Computed properties of La4Ni8AgPtSb6 (I-42m)

This crystal was derived from La2Ni4AuSb3 (P-4m2) by replacing 50% of the Au by Ag in an ordered pattern, then replacing Au by Pt.

How was it computed?
Structure relaxed by r2SCAN in the program VASP. Relaxed separately: PBEsol (VASP) and the machine-learned potential SevenNet-0.

Computing times, on virtual CPUs of a shared Intel Xeon server
Method | k-points | One run
r2SCAN (VASP) | 5×5×5 | not given
PBEsol (VASP) | 5×5×5 | not given
SevenNet-0 | n/a | under 1 s on 1 CPU
PBEsol+DMFT (w2dynamics) | 6×6×6 | 18 min on 16 CPUs
One run is the wall time to compute the 20-atom cell from scratch, at fixed geometry with those k-points, plus any analysis of its bands, orbitals and charges, which differs between methods. DMFT's k-points and times are for primitive cells, which can have fewer atoms, and one run covers its bands and all the iterations of its loop.

The properties listed below are for a state with no moment on Ni. The density of states is a broadened average over interpolated bands, and can be 20% or more from the value at the Fermi level itself.

What does the calculation predict?
Method | Formation energy (eV/atom) | Volume per atom (Å³) | Density of states within 0.4 eV of E_F (states/eV per atom)
r2SCAN | −0.710 | 19.58 | 0.60
PBEsol | −0.680 | 19.04 | 0.63
SevenNet-0 | −0.644 | 19.83 | n/a

It has no band gap in r2SCAN, and the states at the Fermi level are mainly Ni d. Dynamical mean-field theory (PBEsol+DMFT in w2dynamics; U = 8.5 eV and J = 0.93 eV on Ni d; a static U of 2 eV on Sb p; no 4f states) describes the paramagnet at 600 K. Such results depend on U and J, and some true Mott insulators stay metals. The paramagnet is a Fermi liquid. It has a mass enhancement of 1.3 and no large unscreened d moment.

What is known of its stability?
At 0 K, SevenNet-0 finds it unstable, with imaginary vibration at the zone centre (down to 32i cm⁻¹).

Where are the atoms?
The crystal is tetragonal (I-42m). Its primitive cell in extended XYZ format, in Å:
20
Lattice="-4.4052 4.4052 0 -4.4052 -4.4052 0 4.4052 0 10.0918" pbc="T T T"
Ni 0 0 0
Ni -4.405 0 0
Ni -2.203 2.203 10.061
Ni -2.203 2.203 0.031
Ni -0.043 2.203 6.313
Ni 0.043 -2.203 6.313
Ni -6.608 -0.043 3.779
Ni -2.203 0.043 3.779
Sb 0 0 5.046
Sb -4.405 0 5.046
Sb 0.03 2.203 8.805
Sb -0.03 -2.203 8.805
Sb -6.608 0.03 1.286
Sb -2.203 -0.03 1.286
La -4.439 -2.203 2.488
La -4.371 2.203 2.488
La 2.203 -0.034 7.604
La -2.203 0.034 7.604
Ag -2.203 -2.203 5.046
Pt -2.203 2.203 5.046